Relaxed structures: Ag4SnSb

Biaxial strain was applied to Ag4SnSb in the (110) plane. Positive strain is tensile. Indices refer to the conventional cell of the ordered crystal (P4/mmm). The atoms and the rest of the lattice relaxed, so that the only stress is the imposed one.

Ag4SnSb (P4/mmm), relaxed in AM05 (VASP):
{"group": "P4/mmm", "cell": {"a": 3.691, "c": 8.565}, "sites": [["Ag", "2g", 0, 0, 0.331], ["Ag", "2h", 0.5, 0.5, 0.1671], ["Sb", "1d", 0.5, 0.5, 0.5], ["Sn", "1a", 0, 0, 0]]}

Ag4SnSb (P4/mmm), relaxed in r2SCAN+SOC (our DFT code):
{"group": "P4/mmm", "cell": {"a": 3.783, "c": 8.535}, "sites": [["Ag", "2g", 0, 0, 0.3311], ["Ag", "2h", 0.5, 0.5, 0.1664], ["Sb", "1d", 0.5, 0.5, 0.5], ["Sn", "1a", 0, 0, 0]]}

Ag4SnSb (P4/mmm), relaxed in OFR2 (VASP):
{"group": "P4/mmm", "cell": {"a": 3.742, "c": 8.473}, "sites": [["Ag", "2g", 0, 0, 0.3311], ["Ag", "2h", 0.5, 0.5, 0.1665], ["Sb", "1d", 0.5, 0.5, 0.5], ["Sn", "1a", 0, 0, 0]]}

Ag4SnSb (P4/mmm), relaxed in HSE06 (our DFT code):
{"group": "P4/mmm", "cell": {"a": 3.783, "c": 8.615}, "sites": [["Ag", "2g", 0, 0, 0.331], ["Ag", "2h", 0.5, 0.5, 0.1683], ["Sb", "1d", 0.5, 0.5, 0.5], ["Sn", "1a", 0, 0, 0]]}

Ag4SnSb (P4/mmm), relaxed in LDA (SIESTA):
{"group": "P4/mmm", "cell": {"a": 3.633, "c": 8.544}, "sites": [["Ag", "2g", 0, 0, 0.3291], ["Ag", "2h", 0.5, 0.5, 0.1678], ["Sb", "1d", 0.5, 0.5, 0.5], ["Sn", "1a", 0, 0, 0]]}

Ag4SnSb (P4/mmm), +0.5% biaxial strain in the (110) plane, relaxed in r2SCAN (our DFT code):
{"group": "Cmmm", "cell": {"a": 5.312, "b": 5.376, "c": 8.587}, "sites": [["Ag", "4k", 0, 0, 0.331], ["Ag", "4l", 0, 0.5, 0.1664], ["Sb", "2c", 0, 0.5, 0.5], ["Sn", "2a", 0, 0, 0]]}

Ag4SnSb (P4/mmm), +0.5% biaxial strain in the (110) plane, relaxed in PBEsol (our DFT code):
{"group": "Cmmm", "cell": {"a": 5.2, "b": 5.256, "c": 8.595}, "sites": [["Ag", "4k", 0, 0, 0.3309], ["Ag", "4l", 0, 0.5, 0.1671], ["Sb", "2c", 0, 0.5, 0.5], ["Sn", "2a", 0, 0, 0]]}

Ag4SnSb (P4/mmm), +0.5% biaxial strain in the (110) plane, relaxed in AM05 (VASP):
{"group": "Cmmm", "cell": {"a": 5.191, "b": 5.245, "c": 8.607}, "sites": [["Ag", "4k", 0, 0, 0.3309], ["Ag", "4l", 0, 0.5, 0.1672], ["Sb", "2c", 0, 0.5, 0.5], ["Sn", "2a", 0, 0, 0]]}

Ag4SnSb (P4/mmm), +0.5% biaxial strain in the (110) plane, relaxed in r2SCAN+SOC (our DFT code):
{"group": "Cmmm", "cell": {"a": 5.311, "b": 5.376, "c": 8.578}, "sites": [["Ag", "4k", 0, 0, 0.3309], ["Ag", "4l", 0, 0.5, 0.1664], ["Sb", "2c", 0, 0.5, 0.5], ["Sn", "2a", 0, 0, 0]]}

Ag4SnSb (P4/mmm), +0.5% biaxial strain in the (110) plane, relaxed in OFR2 (VASP):
{"group": "Cmmm", "cell": {"a": 5.254, "b": 5.318, "c": 8.515}, "sites": [["Ag", "4k", 0, 0, 0.3311], ["Ag", "4l", 0, 0.5, 0.1665], ["Sb", "2c", 0, 0.5, 0.5], ["Sn", "2a", 0, 0, 0]]}

Ag4SnSb (P4/mmm), +0.5% biaxial strain in the (110) plane, relaxed in HSE06 (our DFT code) (doubtful: the k-mesh, or the interpolation on it, may be too coarse):
{"group": "Cmmm", "cell": {"a": 5.293, "b": 5.377, "c": 8.659}, "sites": [["Ag", "4k", 0, 0, 0.3309], ["Ag", "4l", 0, 0.5, 0.1684], ["Sb", "2c", 0, 0.5, 0.5], ["Sn", "2a", 0, 0, 0]]}

Ag4SnSb (P4/mmm), +0.5% biaxial strain in the (110) plane, relaxed in LDA (SIESTA):
{"group": "Cmmm", "cell": {"a": 5.11, "b": 5.163, "c": 8.586}, "sites": [["Ag", "4k", 0, 0, 0.3288], ["Ag", "4l", 0, 0.5, 0.1679], ["Sb", "2c", 0, 0.5, 0.5], ["Sn", "2a", 0, 0, 0]]}

Ag4SnSb (P4/mmm), +1% biaxial strain in the (110) plane, relaxed in r2SCAN (our DFT code):
{"group": "Cmmm", "cell": {"a": 5.274, "b": 5.403, "c": 8.63}, "sites": [["Ag", "4k", 0, 0, 0.3308], ["Ag", "4l", 0, 0.5, 0.1664], ["Sb", "2c", 0, 0.5, 0.5], ["Sn", "2a", 0, 0, 0]]}

Ag4SnSb (P4/mmm), +1% biaxial strain in the (110) plane, relaxed in PBEsol (our DFT code):
{"group": "Cmmm", "cell": {"a": 5.172, "b": 5.283, "c": 8.637}, "sites": [["Ag", "4k", 0, 0, 0.3308], ["Ag", "4l", 0, 0.5, 0.1672], ["Sb", "2c", 0, 0.5, 0.5], ["Sn", "2a", 0, 0, 0]]}

Ag4SnSb (P4/mmm), +1% biaxial strain in the (110) plane, relaxed in AM05 (VASP):
{"group": "Cmmm", "cell": {"a": 5.163, "b": 5.272, "c": 8.65}, "sites": [["Ag", "4k", 0, 0, 0.3308], ["Ag", "4l", 0, 0.5, 0.1672], ["Sb", "2c", 0, 0.5, 0.5], ["Sn", "2a", 0, 0, 0]]}

Ag4SnSb (P4/mmm), +1% biaxial strain in the (110) plane, relaxed in r2SCAN+SOC (our DFT code):
{"group": "Cmmm", "cell": {"a": 5.273, "b": 5.403, "c": 8.621}, "sites": [["Ag", "4k", 0, 0, 0.3307], ["Ag", "4l", 0, 0.5, 0.1664], ["Sb", "2c", 0, 0.5, 0.5], ["Sn", "2a", 0, 0, 0]]}

Ag4SnSb (P4/mmm), +1% biaxial strain in the (110) plane, relaxed in OFR2 (VASP):
{"group": "Cmmm", "cell": {"a": 5.219, "b": 5.344, "c": 8.558}, "sites": [["Ag", "4k", 0, 0, 0.331], ["Ag", "4l", 0, 0.5, 0.1665], ["Sb", "2c", 0, 0.5, 0.5], ["Sn", "2a", 0, 0, 0]]}

Ag4SnSb (P4/mmm), +1% biaxial strain in the (110) plane, relaxed in HSE06 (our DFT code) (doubtful: the k-mesh, or the interpolation on it, may be too coarse):
{"group": "Cmmm", "cell": {"a": 5.247, "b": 5.403, "c": 8.702}, "sites": [["Ag", "4k", 0, 0, 0.3306], ["Ag", "4l", 0, 0.5, 0.1683], ["Sb", "2c", 0, 0.5, 0.5], ["Sn", "2a", 0, 0, 0]]}

Ag4SnSb (P4/mmm), +1% biaxial strain in the (110) plane, relaxed in LDA (SIESTA):
{"group": "Cmmm", "cell": {"a": 5.083, "b": 5.188, "c": 8.629}, "sites": [["Ag", "4k", 0, 0, 0.3286], ["Ag", "4l", 0, 0.5, 0.1681], ["Sb", "2c", 0, 0.5, 0.5], ["Sn", "2a", 0, 0, 0]]}

Ag4SnSb (P4/mmm), +1.5% biaxial strain in the (110) plane, relaxed in r2SCAN (our DFT code):
{"group": "Cmmm", "cell": {"a": 5.236, "b": 5.43, "c": 8.672}, "sites": [["Ag", "4k", 0, 0, 0.3305], ["Ag", "4l", 0, 0.5, 0.1666], ["Sb", "2c", 0, 0.5, 0.5], ["Sn", "2a", 0, 0, 0]]}

Ag4SnSb (P4/mmm), +1.5% biaxial strain in the (110) plane, relaxed in PBEsol (our DFT code):
{"group": "Cmmm", "cell": {"a": 5.145, "b": 5.309, "c": 8.68}, "sites": [["Ag", "4k", 0, 0, 0.3307], ["Ag", "4l", 0, 0.5, 0.1673], ["Sb", "2c", 0, 0.5, 0.5], ["Sn", "2a", 0, 0, 0]]}

Ag4SnSb (P4/mmm), +1.5% biaxial strain in the (110) plane, relaxed in AM05 (VASP):
{"group": "Cmmm", "cell": {"a": 5.135, "b": 5.298, "c": 8.693}, "sites": [["Ag", "4k", 0, 0, 0.3307], ["Ag", "4l", 0, 0.5, 0.1673], ["Sb", "2c", 0, 0.5, 0.5], ["Sn", "2a", 0, 0, 0]]}

Ag4SnSb (P4/mmm), +1.5% biaxial strain in the (110) plane, relaxed in r2SCAN+SOC (our DFT code):
{"group": "Cmmm", "cell": {"a": 5.235, "b": 5.43, "c": 8.663}, "sites": [["Ag", "4k", 0, 0, 0.3304], ["Ag", "4l", 0, 0.5, 0.1665], ["Sb", "2c", 0, 0.5, 0.5], ["Sn", "2a", 0, 0, 0]]}

Ag4SnSb (P4/mmm), +1.5% biaxial strain in the (110) plane, relaxed in OFR2 (VASP):
{"group": "Cmmm", "cell": {"a": 5.187, "b": 5.371, "c": 8.6}, "sites": [["Ag", "4k", 0, 0, 0.3308], ["Ag", "4l", 0, 0.5, 0.1665], ["Sb", "2c", 0, 0.5, 0.5], ["Sn", "2a", 0, 0, 0]]}

Ag4SnSb (P4/mmm), +1.5% biaxial strain in the (110) plane, relaxed in HSE06 (our DFT code) (doubtful: the k-mesh, or the interpolation on it, may be too coarse):
{"group": "Cmmm", "cell": {"a": 5.194, "b": 5.43, "c": 8.745}, "sites": [["Ag", "4k", 0, 0, 0.3299], ["Ag", "4l", 0, 0.5, 0.1685], ["Sb", "2c", 0, 0.5, 0.5], ["Sn", "2a", 0, 0, 0]]}

Ag4SnSb (P4/mmm), +1.5% biaxial strain in the (110) plane, relaxed in LDA (SIESTA):
{"group": "Cmmm", "cell": {"a": 5.056, "b": 5.214, "c": 8.672}, "sites": [["Ag", "4k", 0, 0, 0.3282], ["Ag", "4l", 0, 0.5, 0.1684], ["Sb", "2c", 0, 0.5, 0.5], ["Sn", "2a", 0, 0, 0]]}

Ag4SnSb (P4/mmm), +1.5% biaxial strain in the (110) plane, other dimensions held, relaxed in r2SCAN (our DFT code):
{"group": "Cmmm", "cell": {"a": 5.35, "b": 5.43, "c": 8.672}, "sites": [["Ag", "4k", 0, 0, 0.3311], ["Ag", "4l", 0, 0.5, 0.1662], ["Sb", "2c", 0, 0.5, 0.5], ["Sn", "2a", 0, 0, 0]]}

Ag4SnSb (P4/mmm), +1.5% biaxial strain in the (110) plane, other dimensions held, relaxed in PBEsol (our DFT code):
{"group": "Cmmm", "cell": {"a": 5.23, "b": 5.309, "c": 8.68}, "sites": [["Ag", "4k", 0, 0, 0.331], ["Ag", "4l", 0, 0.5, 0.1671], ["Sb", "2c", 0, 0.5, 0.5], ["Sn", "2a", 0, 0, 0]]}

Ag4SnSb (P4/mmm), +1.5% biaxial strain in the (110) plane, other dimensions held, relaxed in AM05 (VASP):
{"group": "Cmmm", "cell": {"a": 5.219, "b": 5.298, "c": 8.693}, "sites": [["Ag", "4k", 0, 0, 0.3311], ["Ag", "4l", 0, 0.5, 0.1671], ["Sb", "2c", 0, 0.5, 0.5], ["Sn", "2a", 0, 0, 0]]}

Ag4SnSb (P4/mmm), +1.5% biaxial strain in the (110) plane, other dimensions held, relaxed in r2SCAN+SOC (our DFT code):
{"group": "Cmmm", "cell": {"a": 5.35, "b": 5.43, "c": 8.663}, "sites": [["Ag", "4k", 0, 0, 0.331], ["Ag", "4l", 0, 0.5, 0.1662], ["Sb", "2c", 0, 0.5, 0.5], ["Sn", "2a", 0, 0, 0]]}

Ag4SnSb (P4/mmm), +1.5% biaxial strain in the (110) plane, other dimensions held, relaxed in OFR2 (VASP):
{"group": "Cmmm", "cell": {"a": 5.291, "b": 5.371, "c": 8.6}, "sites": [["Ag", "4k", 0, 0, 0.3313], ["Ag", "4l", 0, 0.5, 0.1663], ["Sb", "2c", 0, 0.5, 0.5], ["Sn", "2a", 0, 0, 0]]}

Ag4SnSb (P4/mmm), +1.5% biaxial strain in the (110) plane, other dimensions held, relaxed in HSE06 (our DFT code):
{"group": "Cmmm", "cell": {"a": 5.35, "b": 5.43, "c": 8.745}, "sites": [["Ag", "4k", 0, 0, 0.331], ["Ag", "4l", 0, 0.5, 0.1683], ["Sb", "2c", 0, 0.5, 0.5], ["Sn", "2a", 0, 0, 0]]}

Ag4SnSb (P4/mmm), +1.5% biaxial strain in the (110) plane, other dimensions held, relaxed in LDA (SIESTA):
{"group": "Cmmm", "cell": {"a": 5.137, "b": 5.214, "c": 8.672}, "sites": [["Ag", "4k", 0, 0, 0.3286], ["Ag", "4l", 0, 0.5, 0.1682], ["Sb", "2c", 0, 0.5, 0.5], ["Sn", "2a", 0, 0, 0]]}
